Nb2Co3Ir (R-3m)

This crystal was built from TiCo2 (Fd-3m) by replacing 25% of the Co by Ir in an ordered pattern, then replacing Ti by Nb.

We optimised the atoms and lattice with plane-wave r2SCAN in VASP, keeping the symmetry. We then ran RPA@r2SCAN (VASP) on the result. For comparison we relaxed it with PBEsol (VASP) and the machine-learned potential PET-OMat-S.

Computing times, on virtual CPUs of a shared AMD EPYC server
Method | k-points | One run
r2SCAN (VASP) | 11×11×11 | not given
r2SCAN (GPAW) | 11×11×11 | 6.1 min on 8 CPUs
PBEsol (VASP) | 11×11×11 | not given
MS-B86bl (VASP) | 11×11×11 | not given
RPA@r2SCAN (VASP) | n/a | not given
PET-OMat-S | n/a | under 1 s on 1 CPU
One run is the wall time to compute the 6-atom cell from scratch, at fixed geometry with those k-points, plus any analysis of its bands, orbitals and charges, which differs between methods. The RPA's time for a cell covers about twenty starts of its program, on the primitive cell and several k-meshes, which count as one run.

A machine-learned potential finds that this structure, once disturbed, distorts and gains at least 13 meV per atom. The properties listed below are for a state with no moment on Co. The RPA's numerical error is about 5 meV per atom in a crystal with a clear gap and 15 in one without, or at times three times that, so it doesn't resolve smaller differences. Its formation energies count from magnetic elements whose own energies can be 0.1 to 0.2 eV per atom off. The density of states is a broadened average over interpolated bands, and can be 20% or more from the value at the Fermi level itself.

Property | r2SCAN | PBEsol | RPA@r2SCAN | PET-OMat-S
Formation energy (eV/atom) | −0.136 | −0.269 | −0.215 | −0.232
Volume per atom (Å³) | 13.30 | 13.09 | n/a | 13.58
Bulk modulus (GPa) | n/a | n/a | n/a | 230
Density of states at E_F (states/eV per atom) | 1.47 | 1.54 | n/a | n/a

It has no band gap in r2SCAN, and the states at the Fermi level are mainly Co d and Nb d.

At 0 K, PET-OMat-S finds it unstable, with imaginary vibration at the zone centre (down to 66i cm⁻¹).

data_Nb2Co3Ir
_symmetry_space_group_name_H-M 'R-3m'
_symmetry_Int_Tables_number 166
_cell_length_a 4.758
_cell_length_b 4.758
_cell_length_c 12.211
_cell_angle_alpha 90
_cell_angle_beta 90
_cell_angle_gamma 120
loop_
_atom_site_label
_atom_site_fract_x
_atom_site_fract_y
_atom_site_fract_z
Nb1 0 0 0.1187
Ir1 0 0 0.5
Co1 0 0.5 0